AgCu2Al6 (P2/m)

This crystal was modelled from RhCu2Al6 (P2/m; itself made from Al2Cu by substitution) by replacing Rh by Ag.

How was it computed?
We optimised the atoms and lattice with plane-wave r2SCAN in VASP, keeping the symmetry. For comparison we relaxed it with the machine-learned potential PET-OMAD-S.

Computing times, on virtual CPUs of a shared Intel Xeon server
Method | k-points | One run
r2SCAN (VASP) | 6×8×5 | 4.7 min on 4 CPUs
MS2 (VASP) | 6×8×5 | 12 min on 2 CPUs
PET-OMAD-S | n/a | under 1 s on 1 CPU
One run is the wall time to compute the 9-atom cell from scratch, at fixed geometry with those k-points, plus any analysis of its bands, orbitals and charges, which differs between methods.

A machine-learned potential finds that this structure, once disturbed, distorts and gains at least 71 meV per atom. The density of states is a broadened average over interpolated bands, and can be 20% or more from the value at the Fermi level itself.

Where are the atoms?
The crystal is monoclinic (P2/m). Its primitive cell in POSCAR format:
AgCu2Al6
1.0
5.1238 0 -0.258
0 4.328 0
-0.3907 0 6.954
Al Cu Ag
6 2 1
Direct
0.8269 0 0.3443
0.2761 0.5 0.1269
0.1731 0 0.6557
0.5 0.5 0.5
0.5 0 0
0.7239 0.5 0.8731
0.3294 0 0.3332
0.6706 0 0.6667
0 0 0

What does the calculation predict?
Method | Formation energy (eV/atom) | Volume per atom (Å³) | Bulk modulus (GPa) | Density of states at E_F (states/eV per atom)
r2SCAN | 0.047 | 17.09 | n/a | 0.24
PET-OMAD-S | 0.049 | 16.92 | 87 | n/a

It has no band gap in r2SCAN.

What is known of its stability?
At 0 K, PET-OMAD-S finds it unstable, with imaginary vibration in a supercell of 36 atoms (down to 94i cm⁻¹). In r2SCAN it is unstable against its elements.